Relaxed structures: Ti2MnIr2CoAl2

In Ti2MnIr2CoAl2, every Mn atom was replaced by Mo, Hf or Re. Each began in the structure of Ti2MnIr2CoAl2, and the atoms and the lattice relaxed within its symmetry.

Ti2MnIr2CoAl2 (P-4m2), spin-polarized, relaxed in AM05 (VASP):
{"group": "P-4m2", "cell": {"a": 4.188, "c": 5.949}, "sites": [["Al", "2g", 0, 0.5, 0.7503], ["Co", "1c", 0.5, 0.5, 0.5], ["Ir", "1b", 0.5, 0.5, 0], ["Ir", "1d", 0, 0, 0.5], ["Mn", "1a", 0, 0, 0], ["Ti", "2g", 0, 0.5, 0.2438]]}

Ti2MoIr2CoAl2 (P-4m2), spin-polarized, relaxed in r2SCAN (our DFT code) (doubtful):
{"group": "P-4m2", "cell": {"a": 4.289, "c": 6.145}, "sites": [["Al", "2g", 0, 0.5, 0.7402], ["Co", "1c", 0.5, 0.5, 0.5], ["Ir", "1b", 0.5, 0.5, 0], ["Ir", "1d", 0, 0, 0.5], ["Mo", "1a", 0, 0, 0], ["Ti", "2g", 0, 0.5, 0.2539]]}

Ti2HfIr2CoAl2 (P-4m2), relaxed in HSE06 (our DFT code):
{"group": "P-4m2", "cell": {"a": 4.109, "c": 6.982}, "sites": [["Al", "2g", 0, 0.5, 0.7256], ["Co", "1c", 0.5, 0.5, 0.5], ["Hf", "1a", 0, 0, 0], ["Ir", "1b", 0.5, 0.5, 0], ["Ir", "1d", 0, 0, 0.5], ["Ti", "2g", 0, 0.5, 0.2777]]}

Ti2ReIr2CoAl2 (P-4m2), spin-polarized, relaxed in AM05 (VASP):
{"group": "P-4m2", "cell": {"a": 4.245, "c": 6.028}, "sites": [["Al", "2g", 0, 0.5, 0.7459], ["Co", "1c", 0.5, 0.5, 0.5], ["Ir", "1b", 0.5, 0.5, 0], ["Ir", "1d", 0, 0, 0.5], ["Re", "1a", 0, 0, 0], ["Ti", "2g", 0, 0.5, 0.2499]]}

Ti2ReIr2CoAl2 (P-4m2), spin-polarized, relaxed in r2SCAN (our DFT code):
{"group": "P-4m2", "cell": {"a": 4.275, "c": 6.072}, "sites": [["Al", "2g", 0, 0.5, 0.7459], ["Co", "1c", 0.5, 0.5, 0.5], ["Ir", "1b", 0.5, 0.5, 0], ["Ir", "1d", 0, 0, 0.5], ["Re", "1a", 0, 0, 0], ["Ti", "2g", 0, 0.5, 0.2507]]}

Ti2ReIr2CoAl2 (P-4m2), spin-polarized, relaxed in HSE06 (our DFT code) (doubtful):
{"group": "P-4m2", "cell": {"a": 4.274, "c": 6.086}, "sites": [["Al", "2g", 0, 0.5, 0.7472], ["Co", "1c", 0.5, 0.5, 0.5], ["Ir", "1b", 0.5, 0.5, 0], ["Ir", "1d", 0, 0, 0.5], ["Re", "1a", 0, 0, 0], ["Ti", "2g", 0, 0.5, 0.2479]]}
